Trigonal In3Ga2Al2As7 from first principles

The starting structure is that of GaAs (F-43m), with 3/7 of the Ga replaced by In and 2/7 of the Ga replaced by Al in one ordered arrangement.

How was it computed?
VASP relaxed the cell in PBEsol, with PBE PAW potentials (Al, Ga_d, As, In_d), a 450 eV cutoff, Gaussian smearing of 0.02 eV. A copy was also relaxed with the machine-learned potential MACE-MPA-0.

Computing times, on virtual CPUs of a shared server
Method | k-points | One run
PBEsol (VASP) | 7×7×7 | 2.1 min on 8 CPUs
MACE-MPA-0 | n/a | under 1 s on 1 CPU
One run is the wall time to compute the 14-atom cell from scratch, at fixed geometry with those k-points, plus any analysis of its bands, orbitals and charges, which differs between methods.

What does the calculation predict?
Formation energy (eV/atom): PBEsol gives −0.271, MACE-MPA-0 gives −0.314
Bulk modulus (GPa): MACE-MPA-0 gives 58

mBJ in the program VASP has no result, as it failed a test of convergence.

What is known of its stability?
At 0 K, MACE-MPA-0 finds no imaginary vibration in a supercell of 56 atoms.

Where are the atoms?
The crystal is trigonal, R3m (No. 160, hexagonal axes), with a = 4.137 Å, c = 71.036 Å. Its sites are Al 3a (0, 0, 0.7153), 3a (0, 0, 0.1446); Ga 3a (0, 0, 0.8568), 3a (0, 0, 0.5687); As 3a (0, 0, 0.0381), 3a (0, 0, 0.7498), 3a (0, 0, 0.4674), 3a (0, 0, 0.1793), 3a (0, 0, 0.8914), 3a (0, 0, 0.6032), 3a (0, 0, 0.3205); In 3a (0, 0, 0.0010), 3a (0, 0, 0.4303), 3a (0, 0, 0.2836). Al has 4 As at 2.45 to 2.50 Å; In has 4 As at 2.58 to 2.64 Å; Ga has 4 As at 2.45 to 2.51 Å.